Relaxed structures: IrPt2Ni5Si8

Biaxial strain was applied to IrPt2Ni5Si8 in the (001) plane. Positive strain is tensile. Indices refer to the conventional cell of the ordered crystal (Pm). The atoms and the rest of the lattice relaxed, so that the only stress is the imposed one.

IrPt2Ni5Si8 (Pm), -2.4% biaxial strain in the (001) plane, relaxed in PBEsol:
{"group": "Pm", "cell": {"a": 7.606, "b": 3.329, "c": 7.932, "beta": 94.71}, "sites": [["Ir", "1a", 0.0994, 0, 0.9142], ["Ni", "1a", 0.4125, 0, 0.0937], ["Ni", "1b", 0.0946, 0.5, 0.3988], ["Ni", "1b", 0.3988, 0.5, 0.5931], ["Ni", "1b", 0.5876, 0.5, 0.9001], ["Ni", "1b", 0.8979, 0.5, 0.0944], ["Pt", "1a", 0.5914, 0, 0.4039], ["Pt", "1a", 0.9118, 0, 0.5927], ["Si", "1a", 0.2877, 0, 0.3812], ["Si", "1a", 0.3871, 0, 0.7985], ["Si", "1a", 0.7901, 0, 0.893], ["Si", "1a", 0.891, 0, 0.2878], ["Si", "1b", 0.1351, 0.5, 0.6994], ["Si", "1b", 0.2027, 0.5, 0.1268], ["Si", "1b", 0.6203, 0.5, 0.1863], ["Si", "1b", 0.6919, 0.5, 0.6361]]}

IrPt2Ni5Si8 (Pm), -1.2% biaxial strain in the (001) plane, relaxed in PBEsol:
{"group": "Pm", "cell": {"a": 7.699, "b": 3.37, "c": 7.861, "beta": 94.9}, "sites": [["Ir", "1a", 0.0991, 0, 0.9142], ["Ni", "1a", 0.4114, 0, 0.0945], ["Ni", "1b", 0.0959, 0.5, 0.3991], ["Ni", "1b", 0.3994, 0.5, 0.5944], ["Ni", "1b", 0.5882, 0.5, 0.8989], ["Ni", "1b", 0.898, 0.5, 0.0944], ["Pt", "1a", 0.5904, 0, 0.4037], ["Pt", "1a", 0.9109, 0, 0.5927], ["Si", "1a", 0.288, 0, 0.3829], ["Si", "1a", 0.3867, 0, 0.7991], ["Si", "1a", 0.7906, 0, 0.8933], ["Si", "1a", 0.8913, 0, 0.2872], ["Si", "1b", 0.1349, 0.5, 0.6998], ["Si", "1b", 0.2024, 0.5, 0.1257], ["Si", "1b", 0.6204, 0.5, 0.1866], ["Si", "1b", 0.6925, 0.5, 0.6336]]}

IrPt2Ni5Si8 (Pm), +1.2% biaxial strain in the (001) plane, relaxed in PBEsol:
{"group": "Pm", "cell": {"a": 7.733, "b": 3.452, "c": 7.886, "beta": 95.17}, "sites": [["Ir", "1a", 0.9138, 0, 0.0986], ["Ni", "1a", 0.0958, 0, 0.4088], ["Ni", "1b", 0.0945, 0.5, 0.8983], ["Ni", "1b", 0.3996, 0.5, 0.0982], ["Ni", "1b", 0.5962, 0.5, 0.4], ["Ni", "1b", 0.8972, 0.5, 0.5895], ["Pt", "1a", 0.4036, 0, 0.5887], ["Pt", "1a", 0.5929, 0, 0.9085], ["Si", "1a", 0.2856, 0, 0.8926], ["Si", "1a", 0.3856, 0, 0.2889], ["Si", "1a", 0.7991, 0, 0.3862], ["Si", "1a", 0.8943, 0, 0.7916], ["Si", "1b", 0.1235, 0.5, 0.2017], ["Si", "1b", 0.188, 0.5, 0.6207], ["Si", "1b", 0.6293, 0.5, 0.6932], ["Si", "1b", 0.701, 0.5, 0.1344]]}

IrPt2Ni5Si8 (Pm), +2.4% biaxial strain in the (001) plane, relaxed in PBEsol:
{"group": "Pm", "cell": {"a": 7.674, "b": 3.492, "c": 7.98, "beta": 95.33}, "sites": [["Ir", "1a", 0.9134, 0, 0.0985], ["Ni", "1a", 0.0964, 0, 0.4072], ["Ni", "1b", 0.0944, 0.5, 0.8984], ["Ni", "1b", 0.3999, 0.5, 0.0993], ["Ni", "1b", 0.597, 0.5, 0.4002], ["Ni", "1b", 0.8965, 0.5, 0.5902], ["Pt", "1a", 0.4035, 0, 0.5879], ["Pt", "1a", 0.5931, 0, 0.9071], ["Si", "1a", 0.2846, 0, 0.8937], ["Si", "1a", 0.3869, 0, 0.2895], ["Si", "1a", 0.7987, 0, 0.386], ["Si", "1a", 0.8951, 0, 0.7923], ["Si", "1b", 0.1223, 0.5, 0.2013], ["Si", "1b", 0.189, 0.5, 0.6209], ["Si", "1b", 0.6272, 0.5, 0.6934], ["Si", "1b", 0.7018, 0.5, 0.1342]]}

IrPt2Ni5Si8 (Pm), +2.4% biaxial strain in the (001) plane, other dimensions held, relaxed in PBEsol:
{"group": "Pm", "cell": {"a": 7.797, "b": 3.492, "c": 7.98, "beta": 95.16}, "sites": [["Ir", "1a", 0.9124, 0, 0.0985], ["Ni", "1a", 0.0958, 0, 0.407], ["Ni", "1b", 0.0958, 0.5, 0.8982], ["Ni", "1b", 0.4002, 0.5, 0.1002], ["Ni", "1b", 0.5981, 0.5, 0.4003], ["Ni", "1b", 0.8969, 0.5, 0.5917], ["Pt", "1a", 0.4024, 0, 0.5882], ["Pt", "1a", 0.5928, 0, 0.9072], ["Si", "1a", 0.2867, 0, 0.8933], ["Si", "1a", 0.3861, 0, 0.2902], ["Si", "1a", 0.8001, 0, 0.3861], ["Si", "1a", 0.8944, 0, 0.7934], ["Si", "1b", 0.1219, 0.5, 0.1997], ["Si", "1b", 0.1879, 0.5, 0.6197], ["Si", "1b", 0.6275, 0.5, 0.6928], ["Si", "1b", 0.7012, 0.5, 0.1335]]}
